Relaxed structures: BaBe2ZnB2O6F2

One point defect at a time was put into BaBe2ZnB2O6F2: B-on-Be antisite; Zn-on-Be antisite; F vacancy. The perfect cell has 42 atoms. Its lattice was held, and the atoms relaxed.

BaBe2ZnB2O6F2 (P-3), relaxed in r2SCAN:
{"group": "P-3", "cell": {"a": 4.599, "c": 7.684}, "sites": [["B", "2d", "1/3", "2/3", 0.6715], ["Ba", "1a", 0, 0, 0], ["Be", "2d", "1/3", "2/3", 0.2757], ["F", "2d", "1/3", "2/3", 0.0652], ["O", "6g", 0.0263, 0.3751, 0.6719], ["Zn", "1b", 0, 0, 0.5]]}

BaBe2ZnB2O6F2 (P-3), relaxed in r2SCAN+rVV10:
{"group": "P-3", "cell": {"a": 4.592, "c": 7.584}, "sites": [["B", "2d", "1/3", "2/3", 0.6729], ["Ba", "1a", 0, 0, 0], ["Be", "2d", "1/3", "2/3", 0.2737], ["F", "2d", "1/3", "2/3", 0.0609], ["O", "6g", 0.0261, 0.3745, 0.6732], ["Zn", "1b", 0, 0, 0.5]]}

A neutral B-on-Be antisite in BaBe2ZnB2O6F2 (P-3), 42-atom cell, relaxed in r2SCAN:
{"group": "R3", "cell": {"a": 7.965, "c": 23.053}, "sites": [["B", "3a", 0, 0, 0.1062], ["B", "3a", 0, 0, 0.4392], ["B", "3a", 0, 0, 0.7743], ["B", "3a", 0, 0, 0.9093], ["B", "9b", 0.0055, 0.346, 0.561], ["Ba", "9b", 0.0063, 0.6728, 0.3351], ["Be", "3a", 0, 0, 0.2428], ["Be", "3a", 0, 0, 0.5761], ["Be", "9b", 0.0005, 0.3345, 0.4239], ["F", "3a", 0, 0, 0.3127], ["F", "3a", 0, 0, 0.6463], ["F", "3a", 0, 0, 0.9749], ["F", "9b", 0.0043, 0.3364, 0.6868], ["O", "9b", 0.0903, 0.199, 0.1071], ["O", "9b", 0.0912, 0.1993, 0.7748], ["O", "9b", 0.0916, 0.1995, 0.4402], ["O", "9b", 0.184, 0.4431, 0.226], ["O", "9b", 0.2034, 0.0798, 0.894], ["O", "9b", 0.2047, 0.4391, 0.8929], ["Zn", "9b", 0.0011, 0.659, 0.8311]]}

A neutral B-on-Be antisite in BaBe2ZnB2O6F2 (P-3), 42-atom cell, relaxed in PBEsol:
{"group": "R3", "cell": {"a": 7.962, "c": 22.857}, "sites": [["B", "3a", 0, 0, 0.2275], ["B", "3a", 0, 0, 0.4234], ["B", "3a", 0, 0, 0.5593], ["B", "3a", 0, 0, 0.8945], ["B", "9b", 0.0127, 0.3388, 0.1054], ["Ba", "9b", 0.0002, 0.6598, 0.3314], ["Be", "3a", 0, 0, 0.0901], ["Be", "3a", 0, 0, 0.757], ["Be", "9b", 0.0013, 0.3338, 0.2431], ["F", "3a", 0, 0, 0.0195], ["F", "3a", 0, 0, 0.3576], ["F", "3a", 0, 0, 0.6863], ["F", "9b", 0.0014, 0.3303, 0.3142], ["O", "9b", 0.0759, 0.2243, 0.7739], ["O", "9b", 0.081, 0.2041, 0.4391], ["O", "9b", 0.1002, 0.228, 0.1067], ["O", "9b", 0.1997, 0.0917, 0.2267], ["O", "9b", 0.2001, 0.0926, 0.5589], ["O", "9b", 0.2002, 0.0929, 0.8935], ["Zn", "9b", 0.0087, 0.6743, 0.8354]]}

A neutral B-on-Be antisite in BaBe2ZnB2O6F2 (P-3), 42-atom cell, relaxed in r2SCAN+rVV10:
{"group": "R3", "cell": {"a": 7.953, "c": 22.751}, "sites": [["B", "3a", 0, 0, 0.1055], ["B", "3a", 0, 0, 0.4407], ["B", "3a", 0, 0, 0.5765], ["B", "3a", 0, 0, 0.7726], ["B", "9b", 0.0053, 0.3458, 0.228], ["Ba", "9b", 0.0062, 0.6726, 0.0016], ["Be", "3a", 0, 0, 0.2433], ["Be", "3a", 0, 0, 0.91], ["Be", "9b", 0.0004, 0.3345, 0.0901], ["F", "3a", 0, 0, 0.3142], ["F", "3a", 0, 0, 0.6427], ["F", "3a", 0, 0, 0.9805], ["F", "9b", 0.0043, 0.3365, 0.3522], ["O", "9b", 0.0907, 0.1993, 0.7735], ["O", "9b", 0.0915, 0.1996, 0.4412], ["O", "9b", 0.0918, 0.1997, 0.1066], ["O", "9b", 0.1845, 0.443, 0.893], ["O", "9b", 0.2037, 0.0803, 0.5608], ["O", "9b", 0.2049, 0.4391, 0.5598], ["Zn", "9b", 0.0006, 0.659, 0.4979]]}

A neutral Zn-on-Be antisite in BaBe2ZnB2O6F2 (P-3), 42-atom cell, relaxed in r2SCAN:
{"group": "R3", "cell": {"a": 7.965, "c": 23.053}, "sites": [["B", "3a", 0, 0, 0.1085], ["B", "3a", 0, 0, 0.4416], ["B", "3a", 0, 0, 0.7765], ["B", "9b", 0.0165, 0.3374, 0.2235], ["Ba", "9b", 0.0007, 0.6682, 0.3335], ["Be", "3a", 0, 0, 0.2414], ["Be", "3a", 0, 0, 0.5745], ["Be", "9b", 0, 0.3335, 0.758], ["F", "3a", 0, 0, 0.3117], ["F", "3a", 0, 0, 0.6447], ["F", "3a", 0, 0, 0.9932], ["F", "9b", 0.0001, 0.3306, 0.6882], ["O", "9b", 0.0912, 0.1992, 0.4414], ["O", "9b", 0.0913, 0.1993, 0.7768], ["O", "9b", 0.0916, 0.1995, 0.1091], ["O", "9b", 0.1848, 0.4072, 0.5571], ["O", "9b", 0.195, 0.4419, 0.8906], ["O", "9b", 0.2143, 0.4393, 0.2239], ["Zn", "3a", 0, 0, 0.9069], ["Zn", "9b", 0.001, 0.6691, 0.1649]]}

A neutral Zn-on-Be antisite in BaBe2ZnB2O6F2 (P-3), 42-atom cell, relaxed in PBEsol:
{"group": "R3", "cell": {"a": 7.962, "c": 22.857}, "sites": [["B", "3a", 0, 0, 0.2253], ["B", "3a", 0, 0, 0.557], ["B", "3a", 0, 0, 0.892], ["B", "9b", 0.0039, 0.3495, 0.4428], ["Ba", "9b", 0.001, 0.6668, 0.6666], ["Be", "3a", 0, 0, 0.0917], ["Be", "3a", 0, 0, 0.7583], ["Be", "9b", 0.0002, 0.3335, 0.5757], ["F", "3a", 0, 0, 0.0209], ["F", "3a", 0, 0, 0.3392], ["F", "3a", 0, 0, 0.6876], ["F", "9b", 0.0004, 0.3306, 0.6462], ["O", "9b", 0.0732, 0.519, 0.1087], ["O", "9b", 0.0878, 0.2254, 0.1093], ["O", "9b", 0.1054, 0.548, 0.4423], ["O", "9b", 0.1999, 0.0925, 0.8922], ["O", "9b", 0.2, 0.0922, 0.5568], ["O", "9b", 0.2002, 0.0926, 0.2247], ["Zn", "3a", 0, 0, 0.4266], ["Zn", "9b", 0.0028, 0.6677, 0.8352]]}

A neutral Zn-on-Be antisite in BaBe2ZnB2O6F2 (P-3), 42-atom cell, relaxed in r2SCAN+rVV10:
{"group": "R3", "cell": {"a": 7.953, "c": 22.751}, "sites": [["B", "3a", 0, 0, 0.1078], ["B", "3a", 0, 0, 0.4425], ["B", "3a", 0, 0, 0.7748], ["B", "9b", 0.0164, 0.3374, 0.8906], ["Ba", "9b", 0.0006, 0.6682, 0.0002], ["Be", "3a", 0, 0, 0.2419], ["Be", "3a", 0, 0, 0.9087], ["Be", "9b", 0.0002, 0.3333, 0.7574], ["F", "3a", 0, 0, 0.3129], ["F", "3a", 0, 0, 0.6612], ["F", "3a", 0, 0, 0.9797], ["F", "9b", 0.0002, 0.3311, 0.3534], ["O", "9b", 0.0915, 0.1995, 0.1077], ["O", "9b", 0.0915, 0.1996, 0.4429], ["O", "9b", 0.0918, 0.1998, 0.7755], ["O", "9b", 0.1851, 0.4072, 0.2241], ["O", "9b", 0.1953, 0.4417, 0.5577], ["O", "9b", 0.2145, 0.4392, 0.8911], ["Zn", "3a", 0, 0, 0.5741], ["Zn", "9b", 0.0008, 0.6692, 0.8315]]}

A neutral F vacancy in BaBe2ZnB2O6F2 (P-3), 42-atom cell, spin-polarized, relaxed in r2SCAN:
{"group": "R3", "cell": {"a": 7.965, "c": 23.053}, "sites": [["B", "3a", 0, 0, 0.1082], ["B", "3a", 0, 0, 0.443], ["B", "3a", 0, 0, 0.7764], ["B", "9b", 0.0005, 0.3337, 0.8909], ["Ba", "9b", 0.0002, 0.6716, 0.9993], ["Be", "3a", 0, 0, 0.2413], ["Be", "3a", 0, 0, 0.5751], ["Be", "3a", 0, 0, 0.9062], ["Be", "9b", 0.0008, 0.3334, 0.4251], ["F", "3a", 0, 0, 0.3112], ["F", "3a", 0, 0, 0.645], ["F", "9b", 0.0015, 0.334, 0.355], ["O", "9b", 0.0917, 0.1995, 0.7765], ["O", "9b", 0.0919, 0.1998, 0.1089], ["O", "9b", 0.0924, 0.1995, 0.443], ["O", "9b", 0.1991, 0.4407, 0.224], ["O", "9b", 0.1998, 0.4409, 0.8903], ["O", "9b", 0.1998, 0.4413, 0.5589], ["Zn", "9b", 0.0007, 0.6653, 0.8329]]}

A neutral F vacancy in BaBe2ZnB2O6F2 (P-3), 42-atom cell, spin-polarized, relaxed in PBEsol:
{"group": "R3", "cell": {"a": 7.962, "c": 22.857}, "sites": [["B", "3a", 0, 0, 0.226], ["B", "3a", 0, 0, 0.5572], ["B", "3a", 0, 0, 0.8908], ["B", "9b", 0.0002, 0.3338, 0.7754], ["Ba", "9b", 0.0038, 0.6669, 0.0005], ["Be", "3a", 0, 0, 0.0916], ["Be", "3a", 0, 0, 0.4272], ["Be", "3a", 0, 0, 0.7578], ["Be", "9b", 0.0004, 0.3334, 0.5753], ["F", "3a", 0, 0, 0.021], ["F", "3a", 0, 0, 0.6873], ["F", "9b", 0.0009, 0.3337, 0.3127], ["O", "9b", 0.0927, 0.2263, 0.7756], ["O", "9b", 0.0931, 0.2257, 0.4404], ["O", "9b", 0.0934, 0.2263, 0.1093], ["O", "9b", 0.2002, 0.0927, 0.557], ["O", "9b", 0.2002, 0.0934, 0.8909], ["O", "9b", 0.2006, 0.0935, 0.2248], ["Zn", "9b", 0.0022, 0.6681, 0.8337]]}

A neutral F vacancy in BaBe2ZnB2O6F2 (P-3), 42-atom cell, spin-polarized, relaxed in r2SCAN+rVV10:
{"group": "R3", "cell": {"a": 7.953, "c": 22.751}, "sites": [["B", "3a", 0, 0, 0.1092], ["B", "3a", 0, 0, 0.4425], ["B", "3a", 0, 0, 0.7744], ["B", "9b", 0.0005, 0.3338, 0.558], ["Ba", "9b", 0.0002, 0.6715, 0.6661], ["Be", "3a", 0, 0, 0.2426], ["Be", "3a", 0, 0, 0.5735], ["Be", "3a", 0, 0, 0.9087], ["Be", "9b", 0.0008, 0.3334, 0.0912], ["F", "3a", 0, 0, 0.3131], ["F", "3a", 0, 0, 0.9794], ["F", "9b", 0.0015, 0.3338, 0.0203], ["O", "9b", 0.0921, 0.1998, 0.4428], ["O", "9b", 0.0922, 0.2001, 0.7753], ["O", "9b", 0.0928, 0.1998, 0.1092], ["O", "9b", 0.1995, 0.4407, 0.8911], ["O", "9b", 0.2, 0.4413, 0.2258], ["O", "9b", 0.2, 0.4409, 0.5574], ["Zn", "9b", 0.0006, 0.6655, 0.4997]]}
